Orthorhombic MoVO3F2 from first principles

The starting structure is that of CuWO3F2 (P21/m), with Cu replaced by V, and W replaced by Mo.

VASP relaxed the atoms and the lattice in PBE+U, with PBE PAW potentials (O, F, V_pv, Mo_pv), a 520 eV cutoff, Gaussian smearing of 0.05 eV, U = 3.25 eV on V d, U = 4.38 eV on Mo d and 7×2×7 k-points along the computed cell's own vectors. r2SCAN was run once at that geometry, with no U, from the same starting spins. The spins are collinear and spin–orbit coupling is left out, so no moment has an orbital part. An atom's moment is the part within a sphere round it, so the atoms' moments needn't add up to the cell's. In a test, such moments on V to Ni lay typically 0.2 to 0.4 μB from measured ordered moments. In a test, a search of spin orders like the one below ended with antiparallel spins for three in four known antiferromagnets, and with parallel ones for seven in eight ferromagnets.

Computing times, on virtual CPUs of a shared server
Method | k-points | Work | Runs | Total CPU time
PBE+U (VASP) | 7×2×7 | 1 cell of 14 atoms, relaxed | 7 | 5.5 h
r2SCAN (VASP) | 7×2×7 | 1 cell of 14 atoms, fixed geometry | 1 | 39 min
A total includes any relaxation, mostly from another method's geometry, and further runs for band edges, spin states, other properties or references, whose cells and meshes can differ.

The PBE+U formation energy is against the pure elements, each relaxed by the same method but with no U on V or Mo. It includes the fitted corrections of Wang et al. (2021) that the Materials Project uses: −0.687 eV for each O, −0.462 eV for each F, −1.700 eV for each V and −3.202 eV for each Mo. In a test on known compounds, such values lay typically 0.05 eV per atom from measured enthalpies, and over 0.18 in one case of ten. It doesn't show whether the crystal is stable against other compounds.

The crystal is orthorhombic, Cmcm (No. 63), with a = 3.595 Å, b = 10.418 Å, c = 10.117 Å. These and the sites are of the conventional cell, and the computed one has 14 atoms.

Element | Site | Position | Spin moment in PBE+U (μB) | Spin moment in r2SCAN (μB)
O | 8f | 0, 0.3405, 0.1181 | −0.06 | −0.04
O | 4c | 0, 0.6779, 1/4 | −0.01 | 0.01
F | 8f | 0, 0.0708, 0.1012 | 0.00 | 0.00
V | 4b | 0, 1/2, 0 | 2.59 | 2.47
Mo | 4c | 0, 0.2336, 1/4 | 0.34 | 0.34

Property | Method and value
Net spin moment of the 14-atom cell | PBE+U gives 6.00 μB, r2SCAN gives 6.00 μB
Formation energy | PBE+U gives −2.463 eV/atom
Volume | PBE+U gives 13.53 Å³ per atom

In PBE+U the state given has parallel spins, and a gap at the computed k-points. Its spins started with sizes of 3 μB on V and 1 μB on Mo. The crystal was first relaxed from a start with parallel spins, and two other patterns of signs were then tried at that geometry. The first state is the one given. The nearest other had antiparallel spins that cancel, and lay 4 meV per atom of V above it. So small a difference leaves the true order open. The relaxation kept the symmetry of the atoms and their starting spins. Any distortions of under 0.02 Å were then averaged out. The crystal started in the space group P21/m and ended in Cmcm.